BaAuSeF (P4/nmm)

This crystal was built from BaCuSeF (P4/nmm) by replacing Cu by Au.

Method
Structure relaxed by HSE06 in the program VASP. Relaxed separately: r2SCAN (VASP) and the machine-learned potential PET-MAD-S 1.6.

Computing times, on virtual CPUs of a shared AMD EPYC server
Method | k-points | One run
HSE06 (VASP) | 4×4×2 | 7.8 min on 16 CPUs
r2SCAN (VASP) | 6×6×3 | 5.5 min on 2 CPUs
DD-RSH-CAM (VASP) | 3×3×2 | 6.2 min on 4 CPUs
PET-MAD-S 1.6 | n/a | under 1 s on 1 CPU
One run is the wall time to compute the 8-atom cell from scratch, at fixed geometry with those k-points, plus any analysis of its bands, orbitals and charges, which differs between methods. One run of DD-RSH-CAM (VASP) leaves out the run for its permittivity. Semilocal runs correct the energies, forces and stresses of HSE06 (VASP) for a coarse k-mesh, and a single run's time leaves them out.

A machine-learned potential finds that this structure, once disturbed, distorts and gains at least 117 meV per atom. The HSE06 k-mesh is coarse, which can put its gap about 0.05 eV off.

Structure
{"space_group": "P4/nmm (No. 129, origin choice 1)", "abc_angstrom": [4.37, 4.37, 9.291], "angles": [90, 90, 90], "sites": [["F", "2b", 0, 0, 0.5], ["Au", "2a", 0, 0, 0], ["Se", "2c", 0, 0.5, 0.1819], ["Ba", "2c", 0.5, 0, 0.3374]]}

Ba has 4 F at 2.66 Å.

Stability
At 0 K, PBEsol in the program Quantum ESPRESSO finds it unstable, with imaginary vibration at the zone centre (down to 56i cm⁻¹).

Properties
Property | HSE06 | r2SCAN | PET-MAD-S 1.6
Band gap (eV) | 1.34 | 0.78 | n/a
Formation energy (eV/atom) | −2.065 | −2.127 | −2.141
Volume per atom (Å³) | 22.18 | 22.08 | 22.43
Harmonic-mean electron mass (m_e) | n/a | 0.305 | n/a
Harmonic-mean hole mass (m_e) | n/a | 0.61 | n/a
Highest TO phonon at Γ (cm⁻¹) | n/a | n/a | 253

In HSE06 the gap is direct; the valence edge is mainly Se p and Au d; the conduction edge is mainly Se p, Au s and Se s. All-electron LDA (VWN) in the program FLEUR disagrees on the band gap, giving 0.26 eV. AM05 in the program VASP disagrees on the band gap, giving 0.40 eV.